CaFeOS (Cmc21)

The starting structure is Materials Project mp-1078415.

PBE: plane-wave DFT (VASP), gave the structure
MS2: meta-GGA DFT (VASP), at the PBE geometry

Computing times, on virtual CPUs of a shared server
Method | k-points | One run
PBE (VASP) | 7×4×2 | 2.8 min on 6 CPUs
MS2 (VASP) | 7×4×2 | 36 min on 8 CPUs
HSE06 (VASP) | 4×2×1 | 13 min on 16 CPUs
One run is the wall time to compute the 16-atom cell from scratch, at fixed geometry with those k-points, plus any analysis of its bands, orbitals and charges, which differs between methods.

The formation energy's elemental references include the S8 molecule. Bulk CaFeOS was computed with one antiparallel order, which can lower its symmetry. At its relaxed geometry under PBE, the parallel order ends about 140 meV per magnetic atom higher, and no other order was tried.

The crystal is orthorhombic (Cmc21). Its 16-atom cell in POSCAR format:
CaFeOS
1.0
-3.7456 0 0
0 -6.5154 0
0 0 11.0865
O S Ca Fe
4 4 4 4
Direct
0 0.9955 0.7238
0 0.0045 0.2238
0.5 0.4955 0.7238
0.5 0.5045 0.2238
0 0.3361 0.4805
0.5 0.1639 0.9805
0.5 0.8361 0.4805
0 0.6639 0.9805
0.5 0.1716 0.2903
0 0.3284 0.7903
0 0.6716 0.2903
0.5 0.8284 0.7903
0 0.0113 0.5544
0 0.9887 0.0544
0.5 0.5113 0.5544
0.5 0.4887 0.0544

Ca has 3 O at 2.29 Å; Fe has 1 O at 1.88 and 3 S at 2.27 to 2.34 Å.

The machine-learned potential CHGNet 0.3.0 relaxes the crystal into a higher symmetry, or very nearly so.

Property | PBE | MS2
Band gap (eV) | 0.00 | 0.76
Formation energy (eV/atom) | −1.636 | n/a
Volume per atom (Å³) | 16.91 | n/a

It has no band gap in PBE.

A sample of this composition has been made, with a cell that fits P63mc (Delacotte et al., 2015).